Crystal record: Ag2BiSbS2Cl4 (Amm2)

Ag2BiSbS2Cl4 was built from CuBiSF2 (Cmcm) by replacing 50% of the Bi by Sb in an ordered pattern, then replacing F by Cl, then replacing Cu by Ag.

How was it computed?
The geometry is from r2SCAN+D3(BJ) (VASP, 520 eV cutoff) under symmetry constraints. Values from the hybrid HSE06+D3 (VASP) and rev-vdW-DF2 (VASP) follow a separate relaxation.

Computing times, on virtual CPUs of a shared Intel Xeon server
Method | k-points | One run
r2SCAN+D3(BJ) (VASP) | 6×6×3 | not given
rev-vdW-DF2 (VASP) | 6×6×3 | not given
r2SCAN (GPAW) | 6×6×3 | 8.8 min on 4 CPUs
HSE06+D3 (VASP) | 3×3×2 | not given
DD-r2SCANH (VASP) | 4×4×2 | not given
One run is the wall time to compute the 10-atom cell from scratch, at fixed geometry with those k-points, plus any analysis of its bands, orbitals and charges, which differs between methods. One run of DD-r2SCANH (VASP) leaves out the run for its permittivity. Semilocal runs correct the energies, forces and stresses of HSE06+D3 (VASP) for a coarse k-mesh, and a single run's time leaves them out.

Spin-orbit coupling is left out of the properties listed below, though the crystal holds Bi and Sb. The formation energy's elemental references include the S8 molecule. Optical values are for the mean permittivity over polarisations, from direct transitions, broadened by 0.1 eV or more, and lack excitons, local fields and phonons. They have a k-mesh of their own (12×12×6), which can leave them a few per cent off. For HSE06+D3 they come from its own bands, often on a coarser mesh. The onset of absorption is not the band gap. In tests on known crystals, it was typically 23% too low in PBEsol and 8% too low in r2SCAN, but 9% too high with the hybrid HSE06. HSE06+D3 (VASP): In tests on layered crystals, this functional mostly had a layer's own lattice within 1%, but put the layers 2 to 3% too far apart. The HSE06+D3 k-mesh is coarse, which can put its gap about 0.1 eV off.

Where are the atoms?
data_Ag2BiSbS2Cl4
_symmetry_space_group_name_H-M 'Amm2'
_symmetry_Int_Tables_number 38
_cell_length_a 8.663
_cell_length_b 3.94
_cell_length_c 13.748
_cell_angle_alpha 90
_cell_angle_beta 90
_cell_angle_gamma 90
loop_
_atom_site_label
_atom_site_fract_x
_atom_site_fract_y
_atom_site_fract_z
Cl1 0.1936 0 0.3423
Cl2 0.3121 0 0.6547
S1 0.5 0 0.9156
S2 0 0 0.0789
Ag1 0.2568 0 0.0047
Sb1 0.5 0 0.2937
Bi1 0 0 0.7084

What does the calculation predict?
Property | r2SCAN+D3(BJ) | HSE06+D3 | rev-vdW-DF2
Band gap (eV) | 1.12 | 1.90 | 0.91
Formation energy (eV/atom) | −0.733 | n/a | −0.697
Volume per atom (Å³) | 23.46 | 23.87 | 23.62
Onset of strong absorption (10 per μm), in eV | 2.59 | 3.37 | 2.25

In r2SCAN+D3(BJ) the gap is direct; the valence edge is mainly Ag d and Cl p. Local-orbital LDA in the program SIESTA disagrees on the volume per atom, giving 21.77 Å³.

What is known of its stability?
At 0 K, the machine-learned potential PET-MAD-S 1.6+D3(BJ) finds it unstable, with imaginary vibration at the zone centre (down to 34i cm⁻¹).